AgGaO2 (P4/mmm)

This crystal was modelled from CuGaO2 (P4mm; itself made from SnO by substitution) by replacing Cu by Ag.

How was it computed?
Structure relaxed by PBE+D3(BJ) in the program Quantum ESPRESSO.

Computing times, on virtual CPUs of a shared server
Method | k-points | One run
PBE+D3(BJ) (Quantum ESPRESSO) | 9×9×11 | 94 s on 1 CPU
r2SCAN+D4 (VASP) | 9×9×11 | not given
One run is the wall time to compute the 4-atom cell from scratch, at fixed geometry with those k-points, plus any analysis of its bands, orbitals and charges, which differs between methods.

An atom moved by 1.0 Å as the cell relaxed, so its bonds may not be those that it was built with. A machine-learned potential finds that this structure, once disturbed, distorts and gains at least 245 meV per atom. The density of states is a broadened average over interpolated bands, and can be 20% or more from the value at the Fermi level itself. The orbitals' densities at the program's own Fermi level add up to more than the PBE+D3(BJ) density of states. Two such values in three are over 10% too low, and some by half. The Fermi velocity is from interpolated bands, which at times puts it 10 to 20% too low.

Where are the atoms?
The crystal is tetragonal (P4/mmm). Its primitive cell in POSCAR format:
AgGaO2
1.0
3.7986 0 0
0 3.7986 0
0 0 3.5745
O Ag Ga
2 1 1
Direct
0.5 0 0.875
0 0.5 0.875
0 0 0.375
0.5 0.5 0.875

What does the calculation predict?
Property | PBE+D3(BJ)
Formation energy (eV/atom) | −0.691
Volume per atom (Å³) | 12.89
Density of states at E_F (states/eV per atom) | 0.21
Mean Fermi velocity (10⁵ m/s) | 2.0

It has no band gap in PBE+D3(BJ), and the states at the Fermi level are mainly O p and Ag d. Local-orbital LDA in the program SIESTA disagrees on the formation energy, giving −0.999 eV/atom.

What has been measured?
A sample of this composition has been made, with a cell that fits R-3m (Zwiener et al., 2019).

What is known of its stability?
At 0 K, local-orbital LDA in the program SIESTA finds it unstable, with imaginary vibration at the zone centre (down to 247i cm⁻¹).